Tetragonal TiIr2Zn from first principles

TiIr2Zn was derived from TiIr2Cu (P4/mmm) by replacing Cu by Zn.

The geometry is from r2SCAN (our DFT code, 500 eV cutoff) under symmetry constraints. Values from PBEsol (our DFT code) follow a separate relaxation.

Computing times, on virtual CPUs of a shared AMD EPYC server
Method | k-points | One run
r2SCAN (our DFT code) | 10×10×10 | 34 s on 1 CPU
PBEsol (our DFT code) | 10×10×10 | 30 s on 1 CPU
SCAN+rVV10 (VASP) | 10×10×10 | not given
r2SCAN+SOC (our DFT code) | 10×10×10 | 63 s on 1 CPU
HSE06 (our DFT code) | 8×8×8 | 51 s on 2 CPUs
HSE12 (our DFT code) | 8×8×8 | 58 s on 2 CPUs
One run is the wall time to compute the 4-atom cell from scratch, at fixed geometry with those k-points, plus any analysis of its bands, orbitals and charges, which differs between methods.

The plasma energy is the unscreened one, from the bands' slopes on the Fermi surface, which was sampled on a fine grid of its own, and not on the k-mesh. It is not the plasmon's energy, which is shifted by transitions between bands. Among metals that have been measured, Drude fits to optical data mostly come within 10% of such values for simple and noble metals. They are up to about 40% lower for transition metals and their compounds, and lower still for strongly correlated ones. The mean over directions is a root mean square. Spin-orbit coupling can matter with Ir: in tests on metals with 5d elements, it lowered the plasma energy by 5% typically and 17% at most. The resistivity is only the part that phonons cause in a perfect, ordered crystal, by the Boltzmann equation with harmonic phonons and no thermal expansion. In tests, half of 74 compounds measured 1.1 to 2 times r2SCAN's value, or 1.2 to 2.1 times PBEsol's, in part from their defects. A quarter measured more, carbides often several times as much, and a few about a third less than was computed. Spin-orbit coupling is left out, and can matter with Ir: in tests with Ta, W, Re, Ir and Pt, leaving it out put the resistivity 4 to 36% low. The mean over directions is the inverse of the mean conductivity, and is near a polycrystal's value.

The crystal is tetragonal (P4/mmm). Its primitive cell in fractional coordinates:
a, b, c = 4.143, 4.143, 3.28 Å; α, β, γ = 90°, 90°, 90°
Ti 0 0 0
Zn 0.5 0.5 0
Ir 0 0.5 0.5
Ir 0.5 0 0.5

At 0 K, r2SCAN finds no imaginary vibration in a supercell of 144 atoms.

Property | r2SCAN | PBEsol
Formation energy (eV/atom) | −0.730 | −0.642
Volume per atom (Å³) | 14.07 | 13.88
Resistivity from phonons at 300 K (mean over directions), in μΩ cm | 10.2 | 9.5
Drude plasma energy (mean over directions), in eV | 2.80 | 3.07

It has no band gap in r2SCAN, and the states at the Fermi level are mainly Ir d and Ti d. It has none in HSE06 or HSE12 either.